YInO3 (Pna21)

YInO3 was built from BiInO3 (Pna21) by replacing Bi by Y.

How was it computed?
Our DFT code relaxed the cell in r2SCAN, with our DFT code's soft PAW datasets, plane waves to 500 eV, Gaussian smearing of 0.02 eV. That geometry also served for the hybrid HSE06 (our DFT code). A copy was also relaxed with PBEsol (our DFT code) and the machine-learned potential MACE-MPA-0.

Computing times, on virtual CPUs of a shared AMD EPYC server
Method | k-points | One run
r2SCAN (our DFT code) | 4×4×3 | 89 s on 1 CPU
PBEsol (our DFT code) | 4×4×3 | 60 s on 1 CPU
r2SCAN (our DFT code, second run) | 4×4×3 | 46 s on 1 CPU
SCAN+rVV10 (VASP) | 4×4×3 | not given
PBEsol0 (our DFT code) | 2×2×2 | 77 s on 1 CPU
HSE06 (our DFT code) | 2×2×2 | 73 s on 1 CPU
MACE-MPA-0 | n/a | under 1 s on 1 CPU
One run is the wall time to compute the 20-atom cell from scratch, at fixed geometry with those k-points, plus any analysis of its bands, orbitals and charges, which differs between methods.

Where are the atoms?
data_YInO3
_symmetry_space_group_name_H-M 'Pna21'
_symmetry_Int_Tables_number 33
_cell_length_a 5.803
_cell_length_b 5.561
_cell_length_c 8.061
_cell_angle_alpha 90
_cell_angle_beta 90
_cell_angle_gamma 90
loop_
_atom_site_label
_atom_site_fract_x
_atom_site_fract_y
_atom_site_fract_z
O1 0.4265 0.135 0.4635
O2 0.1509 0.1609 0.7682
O3 0.2164 0.1984 0.1313
In1 0.0109 0.4996 0.22
Y1 0.0543 0.9884 0.4817

Y has 6 O at 2.23 to 2.56 Å; In has 6 O at 2.14 to 2.23 Å.

What does the calculation predict?
Property | r2SCAN | HSE06 | PBEsol | MACE-MPA-0
Band gap (eV) | 3.38 | 4.23 | 2.73 | n/a
Formation energy (eV/atom) | −2.825 | n/a | −2.601 | −2.670
Volume per atom (Å³) | 13.01 | n/a | 12.94 | 13.51
Mean static permittivity | 24.0 | n/a | 20.2 | n/a
Bulk modulus (GPa) | n/a | n/a | 149 | 139
Harmonic-mean electron mass (m_e) | 0.386 | n/a | 0.372 | n/a

In r2SCAN the gap is direct; the valence edge is mainly O p.

What is known of its stability?
At 0 K, r2SCAN finds no imaginary vibration at the zone centre.